Relaxed structures: YScAl2N4

In YScAl2N4, one Sc atom in 4 (site 1 of 2) was replaced by Mg or Zr. All runs used one cell of 32 atoms, in which the atoms and the lattice relaxed.

Mg substituting for Sc (site 1 of 2) in YScAl2N4 (C2), 1 in 4, relaxed in PBEsol (VASP):
32
Lattice="6.2444 0.0131 0 0.0093 4.3324 6.2896 -0.0093 -4.3324 6.2896" pbc="T T T"
N 1.604 -0.148 1.696
N 4.659 0.153 1.74
N 3.024 -2.142 3.13
Al 3.125 -0.015 3.075
Al 6.232 -0.031 3.218
N 3.193 2.133 3.156
Sc 1.556 -2.163 4.644
N 1.485 -0.001 4.63
N 4.786 0.004 4.625
Mg 4.679 -2.156 4.697
Sc 1.566 2.169 4.685
Sc 4.688 2.176 4.655
Al 0.02 -0.006 6.154
Y 6.189 -4.28 6.28
N 3.186 -2.337 6.298
N 6.171 -1.976 6.298
Y 3.169 -0.033 6.28
N 0.065 2.01 6.263
N 3.067 2.329 6.263
Y 1.556 -2.163 7.892
Y 4.688 2.176 7.923
Al 4.679 -2.156 7.962
N 4.707 -0.133 8.029
N 1.518 0.155 7.986
Al 1.566 2.169 7.961
N 6.174 -2.113 9.446
Al 6.241 0.034 9.365
N 0.099 2.149 9.42
Al 3.134 0.051 9.508
N 1.637 0.008 10.92
N 4.581 0.016 10.914
Al 3.103 0.013 12.444

Zr substituting for Sc (site 1 of 2) in YScAl2N4 (C2), 1 in 4, relaxed in PBEsol (VASP) (doubtful):
32
Lattice="6.2642 -0.0095 0 -0.0061 4.3533 6.294 0.0061 -4.3533 6.294" pbc="T T T"
N 1.625 -0.155 1.71
N 4.65 0.152 1.714
N 3.068 -2.157 3.147
Al 3.126 0.016 3.058
N 3.204 2.16 3.143
Al 0.008 0.034 3.214
N 1.473 0.003 4.626
N 4.782 -0.006 4.63
Sc 1.569 -2.179 4.662
Zr 4.701 -2.184 4.689
Sc 1.563 2.174 4.689
Sc 4.695 2.17 4.669
Al 0.017 0.016 6.204
N 3.205 -2.345 6.27
N 6.197 -2.023 6.27
Y 3.115 0.015 6.314
N 0.072 2.015 6.282
N 3.054 2.334 6.282
Y 0.011 4.334 6.314
Y 1.569 -2.179 7.885
Y 4.695 2.17 7.878
Al 4.701 -2.184 7.997
N 4.746 -0.167 8.008
N 1.507 0.151 8.004
Al 1.563 2.174 7.966
N 6.193 -2.174 9.437
Al 0.006 -0.02 9.352
N 0.065 2.152 9.441
Al 3.124 -0.039 9.508
N 1.66 -0.008 10.92
N 4.614 -0.008 10.924
Al 3.115 -0.021 12.498
